Relaxed structures: LuYZrTa

Hydrostatic pressure was applied to LuYZrTa. The atoms and the lattice relaxed at each pressure.

LuYZrTa (Pmm2), at 2 GPa, relaxed in r2SCAN (VASP):
{"group": "Pmm2", "cell": {"a": 3.228, "b": 5.109, "c": 5.836}, "sites": [["Lu", "1c", 0.5, 0, 0.5006], ["Ta", "1b", 0, 0.5, 0.693], ["Y", "1d", 0.5, 0.5, 0.1779], ["Zr", "1a", 0, 0, 0.9618]]}

LuYZrTa (Pmm2), at 2 GPa, relaxed in PBEsol (VASP):
{"group": "Pmm2", "cell": {"a": 3.179, "b": 5.058, "c": 5.714}, "sites": [["Lu", "1c", 0.5, 0, 0.5005], ["Ta", "1b", 0, 0.5, 0.6903], ["Y", "1d", 0.5, 0.5, 0.1777], ["Zr", "1a", 0, 0, 0.9649]]}

LuYZrTa (Pmm2), at 4 GPa, relaxed in r2SCAN (VASP):
{"group": "Pmm2", "cell": {"a": 3.203, "b": 5.074, "c": 5.785}, "sites": [["Lu", "1c", 0.5, 0, 0.4994], ["Ta", "1b", 0, 0.5, 0.6921], ["Y", "1d", 0.5, 0.5, 0.179], ["Zr", "1a", 0, 0, 0.9628]]}

LuYZrTa (Pmm2), at 4 GPa, relaxed in PBEsol (VASP):
{"group": "Pmm2", "cell": {"a": 3.152, "b": 5.029, "c": 5.668}, "sites": [["Lu", "1c", 0.5, 0, 0.4994], ["Ta", "1b", 0, 0.5, 0.6897], ["Y", "1d", 0.5, 0.5, 0.1787], ["Zr", "1a", 0, 0, 0.9655]]}

LuYZrTa (Pmm2), at 8 GPa, relaxed in r2SCAN (VASP):
{"group": "Pmm2", "cell": {"a": 3.152, "b": 5.014, "c": 5.702}, "sites": [["Lu", "1c", 0.5, 0, 0.4971], ["Ta", "1b", 0, 0.5, 0.6915], ["Y", "1d", 0.5, 0.5, 0.1811], ["Zr", "1a", 0, 0, 0.9637]]}

LuYZrTa (Pmm2), at 8 GPa, relaxed in PBEsol (VASP):
{"group": "Pmm2", "cell": {"a": 3.103, "b": 4.976, "c": 5.588}, "sites": [["Lu", "1c", 0.5, 0, 0.4973], ["Ta", "1b", 0, 0.5, 0.6892], ["Y", "1d", 0.5, 0.5, 0.1805], ["Zr", "1a", 0, 0, 0.9664]]}
